Computed properties of Rb4H4TeSSe2 (Cm)

Rb4H4TeSSe2 was derived from Cs2H2SSe (P1) by replacing 50% of the S by Te in an ordered pattern, then replacing Cs by Rb.

r2SCAN: meta-GGA DFT (our DFT code), gave the structure
HSE06: hybrid DFT (VASP), relaxed for itself
PBEsol: plane-wave DFT (our DFT code), relaxed for itself

Computing times, on virtual CPUs of a shared AMD EPYC server
Method | k-points | One run
r2SCAN (our DFT code) | 4×4×3 | 79 s on 1 CPU
PBEsol (our DFT code) | 4×4×3 | 46 s on 1 CPU
r2SCAN+D3(BJ)-ATM+SOC (our DFT code) | 4×4×3 | 1.8 min on 2 CPUs
HSE12s (our DFT code) | 3×3×2 | 2.1 min on 1 CPU
HSE06 (VASP) | 3×3×2 | not given
One run is the wall time to compute the 12-atom cell from scratch, at fixed geometry with those k-points, plus any analysis of its bands, orbitals and charges, which differs between methods. Semilocal runs correct the energies, forces and stresses of HSE12s (our DFT code) and HSE06 (VASP) for a coarse k-mesh, and a single run's time leaves them out.

Spin-orbit coupling is left out of the properties listed below, though the crystal holds Te. The formation energy's elemental references include the S8 molecule. The HSE06 k-mesh is coarse, which can put its gap about 0.05 eV off.

Property | r2SCAN | HSE06 | PBEsol
Band gap (eV) | 3.18 | 3.62 | 2.55
Formation energy (eV/atom) | −0.800 | −0.742 | −0.663
Volume per atom (Å³) | 30.25 | 31.03 | 28.74
Mean static permittivity | 6.2 | n/a | n/a
Bulk modulus (GPa) | n/a | n/a | 11

In r2SCAN the gap is direct; the valence edge is mainly Te p and Se p. LDA in the program VASP has no result, as its relaxation didn't settle in 14 steps. LDA in the program Quantum ESPRESSO has no result, as its relaxation didn't settle in 14 steps.

At 0 K, r2SCAN finds no imaginary vibration at the zone centre, though PBEsol finds a vibration that is very soft or unstable.

The crystal is monoclinic (Cm). Its primitive cell in POSCAR format:
Rb4H4TeSSe2
1.0
-4.6828 5.5049 -0.0617
4.6911 5.498 -0.0415
3.3309 -0.0685 -7.0303
H Te S Se Rb
4 1 1 2 4
Direct
0.8345 0.1492 0.3786
0.3466 0.6614 0.3786
0.4573 0.0385 0.1733
0.926 0.5699 0.112
0.5253 0.9705 0.0072
0.0138 0.482 0.013
0.7593 0.2281 0.5083
0.2677 0.7365 0.5083
0.0195 0.9957 0.0053
0.5002 0.4763 0.0053
0.7843 0.7116 0.5413
0.2547 0.2411 0.4855